Computed properties of Sn6CdHgTe8 (P2/m)

Sn6CdHgTe8 was built from Pb3HgSe4 (R-3m; itself made from Pb3CdSe4 by substitution) by replacing Se by Te, then replacing Pb by Sn, then replacing 50% of the Hg by Cd in an ordered pattern.

VASP relaxed the cell in PBE, with PBE PAW potentials (Cd, Sn_d, Te, Hg), a 450 eV cutoff, Gaussian smearing of 0.1 eV. A copy was also relaxed with the machine-learned potential PET-MAD-S 1.6.

Computing times, on virtual CPUs of a shared server
Method | k-points | One run
PBE (VASP) | 7×4×2 | 3.5 min on 8 CPUs
PET-MAD-S 1.6 | n/a | under 1 s on 1 CPU
One run is the wall time to compute the 16-atom cell from scratch, at fixed geometry with those k-points, plus any analysis of its bands, orbitals and charges, which differs between methods.

A machine-learned potential finds that this structure, once disturbed, distorts and gains at least 6 meV per atom. The density of states is a broadened average over interpolated bands, and can be 20% or more from the value at the Fermi level itself. The k-mesh alone changes the proportions of a cell here by 9.8%, so axial ratios and single lattice constants are uncertain by about that much.

Formation energy (eV/atom): PBE gives −0.250, PET-MAD-S 1.6 gives −0.274
Volume per atom (Å³): PBE gives 32.19, PET-MAD-S 1.6 gives 31.43
Bulk modulus (GPa): PET-MAD-S 1.6 gives 40
Density of states within 0.4 eV of E_F (states/eV per atom): PBE gives 0.25

It has no band gap in PBE.

At 0 K, PET-MAD-S 1.6 finds no imaginary vibration in a supercell of 32 atoms.

{"space_group": "P2/m (No. 10)", "abc_angstrom": [7.797, 4.511, 15.034], "angles": [90, 103.09, 90], "sites": [["Te", "2n", 0.6145, 0.5, 0.372], ["Te", "2m", 0.1151, 0, 0.3752], ["Te", "2m", 0.3445, 0, 0.1255], ["Te", "2n", 0.8497, 0.5, 0.1169], ["Cd", "1a", 0, 0, 0], ["Hg", "1e", 0.5, 0.5, 0], ["Sn", "2n", 0.2421, 0.5, 0.2443], ["Sn", "2m", 0.7451, 0, 0.2458], ["Sn", "1g", 0.5, 0, 0.5], ["Sn", "1f", 0, 0.5, 0.5]]}